Crystal record: Zr2TaWSi2 (Pmn21)

This crystal was built from HfWSi (Pnma) by making a 2 + 2 superlattice of W and Ta (100) planes, then replacing Hf by Zr.

Method
Structure relaxed by r2SCAN in the program VASP. Relaxed separately: the machine-learned potential MACE-MPA-0.

Computing times, on virtual CPUs of a shared Intel Xeon server
Method | k-points | One run
r2SCAN (VASP) | 8×4×4 | not given
r2SCAN (GPAW) | 8×4×4 | 6 min on 8 CPUs
TM (VASP) | 8×4×4 | not given
MACE-MPA-0 | n/a | under 1 s on 1 CPU
One run is the wall time to compute the 12-atom cell from scratch, at fixed geometry with those k-points, plus any analysis of its bands, orbitals and charges, which differs between methods.

The density of states is a broadened average over interpolated bands, and can be 20% or more from the value at the Fermi level itself.

Structure
The crystal is orthorhombic (Pmn21). Its primitive cell in extended XYZ format, in Å:
12
Lattice="-3.5722 0 0 0 0 -6.9828 0 -8.3529 0" pbc="T T T"
Si -2.679 -5.362 -1.689
Si -0.893 -3.013 -5.279
Si -0.893 -1.186 -1.803
Si -2.679 -7.19 -5.195
Zr -2.679 -2.769 -3.219
Zr -0.893 -5.56 -3.795
Zr -0.893 -6.945 -0.272
Zr -2.679 -1.383 -6.679
Ta -2.679 -7.859 -2.6
Ta -0.893 -3.682 -0.891
W -0.893 -0.496 -4.434
W -2.679 -4.672 -6.04

Properties
Formation energy (eV/atom): r2SCAN gives −0.767, MACE-MPA-0 gives −0.699
Volume per atom (Å³): r2SCAN gives 17.36, MACE-MPA-0 gives 17.36
Bulk modulus (GPa): MACE-MPA-0 gives 189
Density of states within 0.4 eV of E_F (states/eV per atom): r2SCAN gives 0.27

It has no band gap in r2SCAN, and the states at the Fermi level are mainly Zr d and Ta d.

Stability
At 0 K, MACE-MPA-0 finds no imaginary vibration in a supercell of 48 atoms.